Relaxed structures: Ba

Hydrostatic pressure was applied to Ba. The atoms and the lattice relaxed at each pressure.

Ba (Im-3m), relaxed in revTPSS (VASP):
{"group": "Im-3m", "cell": {"a": 4.973}, "sites": [["Ba", "2a", 0, 0, 0]]}

Ba (Im-3m), at 1.5 GPa, relaxed in PBEsol (Quantum ESPRESSO):
{"group": "Im-3m", "cell": {"a": 4.673}, "sites": [["Ba", "2a", 0, 0, 0]]}

Ba (Im-3m), at 1.5 GPa, relaxed in LDA (VASP):
{"group": "Im-3m", "cell": {"a": 4.565}, "sites": [["Ba", "2a", 0, 0, 0]]}

Ba (Im-3m), at 1.5 GPa, relaxed in revTPSS (VASP):
{"group": "Im-3m", "cell": {"a": 4.748}, "sites": [["Ba", "2a", 0, 0, 0]]}

Ba (Im-3m), at 3 GPa, relaxed in PBEsol (Quantum ESPRESSO):
{"group": "Im-3m", "cell": {"a": 4.514}, "sites": [["Ba", "2a", 0, 0, 0]]}

Ba (Im-3m), at 3 GPa, relaxed in LDA (VASP):
{"group": "Im-3m", "cell": {"a": 4.392}, "sites": [["Ba", "2a", 0, 0, 0]]}

Ba (Im-3m), at 3 GPa, relaxed in revTPSS (VASP):
{"group": "Im-3m", "cell": {"a": 4.584}, "sites": [["Ba", "2a", 0, 0, 0]]}

Ba (Im-3m), at 4.5 GPa, relaxed in PBEsol (Quantum ESPRESSO):
{"group": "Im-3m", "cell": {"a": 4.371}, "sites": [["Ba", "2a", 0, 0, 0]]}

Ba (Im-3m), at 4.5 GPa, relaxed in LDA (VASP):
{"group": "Im-3m", "cell": {"a": 4.279}, "sites": [["Ba", "2a", 0, 0, 0]]}

Ba (Im-3m), at 4.5 GPa, relaxed in revTPSS (VASP):
{"group": "Im-3m", "cell": {"a": 4.428}, "sites": [["Ba", "2a", 0, 0, 0]]}

Ba (Im-3m), at 6 GPa, relaxed in PBEsol (Quantum ESPRESSO):
{"group": "Im-3m", "cell": {"a": 4.274}, "sites": [["Ba", "2a", 0, 0, 0]]}

Ba (Im-3m), at 6 GPa, relaxed in LDA (VASP):
{"group": "Im-3m", "cell": {"a": 4.191}, "sites": [["Ba", "2a", 0, 0, 0]]}

Ba (Im-3m), at 6 GPa, relaxed in revTPSS (VASP):
{"group": "Im-3m", "cell": {"a": 4.318}, "sites": [["Ba", "2a", 0, 0, 0]]}
